Tetragonal TaCuNiAl from first principles

TaCuNiAl was modelled from TaRuNiAl (P4mm; itself made from RuAl by substitution) by replacing Ru by Cu.

The geometry is from PBEsol (420 eV cutoff) under symmetry constraints. Values from the machine-learned potential SevenNet-0 follow a separate relaxation.

Computing times, on virtual CPUs of a shared Intel Xeon (Granite Rapids) server
Method | k-points | One run
PBEsol | 12×12×6 | 49 s on 1 CPU
r2SCAN | 12×12×6 | 74 s on 1 CPU
SevenNet-0 | n/a | under 1 s on 1 CPU
One run is the wall time to compute the 4-atom cell from scratch, at fixed geometry with those k-points, plus any analysis of its bands, orbitals and charges, which differs between methods.

The properties listed below are for a state with no moment on Ni. The plasma energy is the unscreened one, from the bands' slopes on the Fermi surface, which was sampled on a fine grid of its own, and not on the k-mesh. It is not the plasmon's energy, which is shifted by transitions between bands. Among metals that have been measured, Drude fits to optical data mostly come within 10% of such values for simple and noble metals. They are up to about 40% lower for transition metals and their compounds, and lower still for strongly correlated ones. The mean over directions is a root mean square. Spin-orbit coupling can matter with Ta: in tests on metals with 5d elements, it lowered the plasma energy by 5% typically and 17% at most. The resistivity is only the part that phonons cause in a perfect, ordered crystal, by the Boltzmann equation with harmonic phonons and no thermal expansion. In tests, half of 39 compounds measured 1.2 to 2 times PBEsol's, in part from their defects. A third measured more, carbides often several times as much, and a few somewhat less. Spin-orbit coupling is left out, and can matter with Ta: in tests with Ta, W, Re, Ir and Pt, leaving it out put the resistivity 4 to 36% low. The mean over directions is the inverse of the mean conductivity, and is near a polycrystal's value.

data_TaCuNiAl
_symmetry_space_group_name_H-M 'P4mm'
_symmetry_Int_Tables_number 99
_cell_length_a 2.839
_cell_length_b 2.839
_cell_length_c 6.547
_cell_angle_alpha 90
_cell_angle_beta 90
_cell_angle_gamma 90
loop_
_atom_site_label
_atom_site_fract_x
_atom_site_fract_y
_atom_site_fract_z
Al1 0 0 0.9911
Ni1 0.5 0.5 0.7769
Cu1 0.5 0.5 0.2238
Ta1 0 0 0.5082

At 0 K, PBEsol finds no imaginary vibration in a supercell of 72 atoms.

Formation energy (eV/atom): PBEsol gives −0.279, SevenNet-0 gives −0.301
Volume per atom (Å³): PBEsol gives 13.19, SevenNet-0 gives 13.91
Resistivity from phonons at 300 K (mean over directions), in μΩ cm: PBEsol gives 18.8
Drude plasma energy (mean over directions), in eV: PBEsol gives 6.11

It has no band gap in PBEsol, and the states at the Fermi level are mainly Ta d and Ni d.